Relaxed structures: LiTaO3

Films of LiTaO3 with (11-20) faces were cut to different thicknesses. Each has the bulk's composition, and bare surfaces. The in-plane lattice was held at the bulk's, and all atoms relaxed.

LiTaO3 (R3c), relaxed in PBEsol (Quantum ESPRESSO):
{"group": "R3c", "cell": {"a": 5.128, "c": 13.739}, "sites": [["Li", "6a", 0, 0, 0.2823], ["O", "18b", 0.0483, 0.3438, 0.0689], ["Ta", "6a", 0, 0, 0.4992]]}

The (11-20) surface of LiTaO3 (R3c), 5.1 Å film, relaxed in PBEsol (Quantum ESPRESSO):
20
Lattice="7.4855 -0.0009 0 -0.4594 5.4339 0 0 0 17.5883" pbc="T T F"
Li 5.225 4.965 6.413
O 6.899 0.894 6.5
O 3.292 4.667 6.482
Li 2.3 0.425 6.967
O 1.643 2.486 6.978
O 5.328 3.014 7.251
Ta 7.271 2.296 7.562
Ta 3.432 3.197 7.555
O 3.434 1.251 8.382
O -0.151 4.226 8.4
O 0.079 1.509 9.188
O 3.205 3.968 9.207
Ta 3.662 0.481 10.034
Ta 7.042 5.013 10.026
O 5.558 0.297 10.337
Li 2.07 3.142 10.622
O 1.413 5.203 10.61
O 3.522 1.95 11.106
O 6.67 3.611 11.088
Li 5.455 2.248 11.175

The (11-20) surface of LiTaO3 (R3c), 7.7 Å film, relaxed in PBEsol (Quantum ESPRESSO):
30
Lattice="7.4855 -0.0009 0 -0.4594 5.4339 0 0 0 20.1605" pbc="T T F"
O 6.739 1.498 6.249
O 1.795 2.432 6.912
O 3.498 4.579 6.921
Li 5.455 0.346 7.217
Li 2.183 0.142 7.365
Ta -0.062 2.616 7.453
Ta 3.468 2.992 7.801
O 5.328 2.674 8.013
O -0.003 4.531 8.139
O 3.168 1.068 8.748
O 0.26 1.68 9.026
O 2.841 3.634 9.446
O 5.51 0.02 9.454
Li 5.654 2.114 9.919
Ta 7.022 5.372 9.934
Li 1.911 2.114 10.242
Ta 3.28 5.373 10.226
O 1.768 0.02 10.706
O 6.584 3.633 10.714
O 4.003 1.68 11.134
O 6.911 1.067 11.413
O 3.74 4.531 12.021
O 1.586 2.674 12.147
Ta 7.21 2.992 12.359
Ta 3.681 2.616 12.708
Li 5.926 0.142 12.795
Li 1.713 0.347 12.943
O 5.538 2.432 13.249
O -0.244 4.579 13.239
O 2.996 1.498 13.911

The (11-20) surface of LiTaO3 (R3c), 10.3 Å film, relaxed in PBEsol (Quantum ESPRESSO):
40
Lattice="7.4855 -0.0009 0 -0.4594 5.4339 0 0 0 22.7326" pbc="T T F"
O 6.807 1.012 6.536
O 3.267 4.618 6.573
Li 5.118 5.114 6.832
O 1.6 2.506 6.857
Li 2.135 0.2 7.175
Ta 7.251 2.453 7.486
O 5.316 3.092 7.475
Ta 3.348 3.105 7.579
O 0.082 4.444 8.306
O 3.275 1.192 8.435
O 0.115 1.764 9.17
O 2.885 3.849 9.205
O 5.613 0.136 9.533
Ta -0.406 5.236 9.919
Ta 3.765 0.249 10.029
Li 1.786 2.424 10.223
Li 5.863 2.162 10.369
O 1.821 0.208 10.613
O 3.965 1.873 11.021
O 6.717 3.774 11.039
O 6.947 1.057 11.694
O 3.735 4.59 11.712
O 1.592 2.925 12.12
Li 5.633 4.879 12.363
Li 1.556 5.141 12.51
Ta 3.536 2.966 12.704
Ta -0.176 2.519 12.814
O 5.383 2.853 13.2
O 3.115 1.132 13.528
O -0.115 4.481 13.562
O 3.046 3.909 14.298
O 0.312 1.727 14.427
Ta 3.578 0.388 15.153
Ta 7.021 5.17 15.247
O 5.545 0.375 15.258
Li 1.905 2.917 15.558
Li 5.348 2.397 15.9
O 1.37 5.223 15.875
O 3.497 1.901 16.16
O 6.577 3.729 16.197
